Hg2SSe (I41/amd)

Hg2SSe was built from Cd2SSe (I41/amd; itself made from CdS by substitution) by replacing Cd by Mg, then replacing Mg by Hg.

How was it computed?
Structure relaxed by r2SCAN in the program VASP. Relaxed separately: PBEsol (VASP) and the machine-learned potential MACE-MPA-0.

Computing times, on virtual CPUs of a shared Intel Xeon server
Method | k-points | One run
r2SCAN (VASP) | 10×10×10 | not given
r2SCAN (GPAW) | 10×10×10 | 9.3 min on 8 CPUs
PBEsol (VASP) | 10×10×10 | not given
TM (VASP) | 10×10×10 | not given
revTPSS (VASP) | 10×10×10 | not given
HSE06 (VASP) | 6×6×6 | not given
MACE-MPA-0 | n/a | under 1 s on 1 CPU
One run is the wall time to compute the 8-atom cell from scratch, at fixed geometry with those k-points, plus any analysis of its bands, orbitals and charges, which differs between methods.

A machine-learned potential finds that this structure, once disturbed, distorts and gains at least 97 meV per atom. The formation energy's elemental references include the S8 molecule. The density of states is a broadened average over interpolated bands, and can be 20% or more from the value at the Fermi level itself.

Where are the atoms?
Tetragonal, I41/amd (No. 141, origin choice 1), with a = 5.672 Å, c = 11.174 Å
S 4b (0, 0, 1/2)
Se 4a (0, 0, 0)
Hg 8e (0, 0, 0.2566)

What does the calculation predict?
Property | r2SCAN | PBEsol | MACE-MPA-0
Formation energy (eV/atom) | −0.065 | −0.072 | −0.015
Volume per atom (Å³) | 22.47 | 21.67 | 23.23
Bulk modulus (GPa) | n/a | n/a | 60
Density of states at E_F (states/eV per atom) | 0.47 | 0.49 | n/a

It has no band gap in r2SCAN, and the states at the Fermi level are mainly Se p and S p. In GPAW, r2SCAN gives a formation energy of −0.127 eV/atom.

What has been measured?
A sample of this composition has been made, with a cell that fits F-43m (Voronin et al., 2001).

What is known of its stability?
At 0 K, MACE-MPA-0 finds it unstable, with imaginary vibration in a supercell of 64 atoms (down to 115i cm⁻¹).